Monoclinic NaLiCO3 from first principles

This crystal was derived from Na2CO3 (C2/m) by replacing 50% of the Na by Li in an ordered pattern.

Method
Structure relaxed by PBEsol in the program VASP. Also run on that structure: the hybrid HSE06@PBE (GPAW) and r2SCAN+D3(BJ) (GPAW). Relaxed separately: the machine-learned potential MACE-MPA-0.

Computing times, on virtual CPUs of a shared server
Method | k-points | One run
PBEsol (VASP) | 5×5×4 | not given
r2SCAN+D3(BJ) (GPAW) | 5×5×4 | 5.9 min on 4 CPUs
HSE06@PBE (GPAW) | 3×3×2 | 1.9 min on 2 CPUs
MACE-MPA-0 | n/a | 1.2 s on 1 CPU
One run is the wall time to compute the 12-atom cell from scratch, at fixed geometry with those k-points, plus any analysis of its bands, orbitals and charges, which differs between methods.

A machine-learned potential finds that this structure, once disturbed, distorts and gains at least 77 meV per atom. The formation energy's elemental references include diamond-cubic C.

Structure
The crystal is monoclinic, C2/m (No. 12), with a = 8.424 Å, b = 5.446 Å, c = 5.915 Å, β = 107.8°. Its sites are C 4i (0.643, 0, 0.236); O 4i (0.759, 0, 0.134), 8j (0.081, 0.296, 0.285); Li 4i (0.361, 0, 0.222); Na 2a (0, 0, 0), 2c (0, 0, 1/2). Na has 6 O at 2.28 to 2.47 Å; Li has 1 C at 2.36 and 3 O at 2.04 to 2.10 Å.

Properties
Property | Method and value
Band gap (eV) | PBEsol gives 4.31, HSE06@PBE gives 6.26, r2SCAN+D3(BJ) gives 5.09
Formation energy (eV/atom) | PBEsol gives −1.779, MACE-MPA-0 gives −1.871
Volume per atom (Å³) | PBEsol gives 10.77, MACE-MPA-0 gives 11.64
Harmonic-mean electron mass (m_e) | PBEsol gives 0.698, r2SCAN+D3(BJ) gives 0.684
Mean electronic permittivity | PBEsol gives 2.43

In PBEsol the gap is indirect; the valence edge is mainly O p; the conduction edge is mainly O s and Na s.

Stability
At 0 K, PBEsol finds it unstable, with imaginary vibration at the zone centre (down to 111i cm⁻¹).